Pd5Ag2CuAuSn3 (Cm)

This crystal was built from Ni5Ag2Cu2Sn3 (Imm2; itself made from Ni3Sn by substitution) by replacing Ni by Pd, then replacing 50% of the Cu by Au in an ordered pattern.

Method
We optimised the atoms and lattice with plane-wave r2SCAN, keeping the symmetry. We then ran the hybrid HSE06 on the result. For comparison we relaxed it with PBEsol.

Computing times, on virtual CPUs of a shared AMD EPYC server
Method | k-points | One run
r2SCAN | 8×8×8 | 2.8 min on 4 CPUs
PBEsol | 8×8×8 | 2.8 min on 2 CPUs
HSE06 | 8×8×8 | 2.5 min on 16 CPUs
One run is the wall time to compute the 12-atom cell from scratch, at fixed geometry with those k-points, plus any analysis of its bands, orbitals and charges, which differs between methods.

HSE06 tends to make a metal's bands too wide and its moments too large, so a GGA is often nearer to measurement. The density of states is a broadened average over interpolated bands, and can be 20% or more from the value at the Fermi level itself.

Structure
data_Pd5Ag2CuAuSn3
_symmetry_space_group_name_H-M 'Cm'
_symmetry_Int_Tables_number 8
_cell_length_a 14.596
_cell_length_b 4.026
_cell_length_c 8.389
_cell_angle_alpha 90
_cell_angle_beta 124.87
_cell_angle_gamma 90
loop_
_atom_site_label
_atom_site_fract_x
_atom_site_fract_y
_atom_site_fract_z
Pd1 0.3488 0 0.8484
Pd2 0.8102 0 0.0587
Pd3 0.4945 0 0.2667
Pd4 0.6499 0 0.1549
Pd5 0.1773 0 0.4325
Au1 0.8467 0 0.5861
Cu1 0.1636 0 0.8995
Ag1 0.0039 0 0.4997
Ag2 0.5137 0 0.7537
Sn1 0.312 0 0.2897
Sn2 0.998 0 0.0479
Sn3 0.6814 0 0.6622

Properties
Property | Method and value
Formation energy (eV/atom) | r2SCAN gives −0.274, PBEsol gives −0.315
Volume per atom (Å³) | r2SCAN gives 16.85, PBEsol gives 16.40
Bulk modulus (GPa) | PBEsol gives 135
Density of states within 0.4 eV of E_F (states/eV per atom) | r2SCAN gives 0.35, HSE06 gives 0.29, PBEsol gives 0.38
Shear modulus (GPa) | PBEsol gives 29
Debye temperature from elasticity (K) | PBEsol gives 209

It has no band gap in r2SCAN. It has none in HSE06 either.

Stability
At 0 K, the machine-learned potential PET-MAD-S 1.6 finds no imaginary vibration in a supercell of 24 atoms.